Relaxed structures: HgZnS2

In HgZnS2, every Hg atom was replaced by Be, Cd or Pb. Each began in the structure of HgZnS2, and the atoms and the lattice relaxed within its symmetry.

HgZnS2 (P63mc), relaxed in PBEsol (VASP):
{"group": "P6_3mc", "cell": {"a": 3.954, "c": 13.112}, "sites": [["Hg", "2b", "1/3", "2/3", 0.2552], ["S", "2a", 0, 0, 0.1744], ["S", "2b", "1/3", "2/3", 0.4467], ["Zn", "2a", 0, 0, 0.4987]]}

PbZnS2 (P63mc), unstable to distortion according to a learned potential, relaxed in PBEsol (VASP):
{"group": "P6_3mc", "cell": {"a": 3.885, "c": 15.633}, "sites": [["Pb", "2b", "1/3", "2/3", 0.2533], ["S", "2a", 0, 0, 0.1574], ["S", "2b", "1/3", "2/3", 0.4632], ["Zn", "2a", 0, 0, 0.0012]]}

CdZnS2 (P63mc), held on the lattice of HgZnS2, relaxed in PBEsol (VASP):
{"group": "P6_3mc", "cell": {"a": 3.954, "c": 13.112}, "sites": [["Cd", "2b", "1/3", "2/3", 0.2531], ["S", "2a", 0, 0, 0.1765], ["S", "2b", "1/3", "2/3", 0.4458], ["Zn", "2a", 0, 0, 0.4996]]}
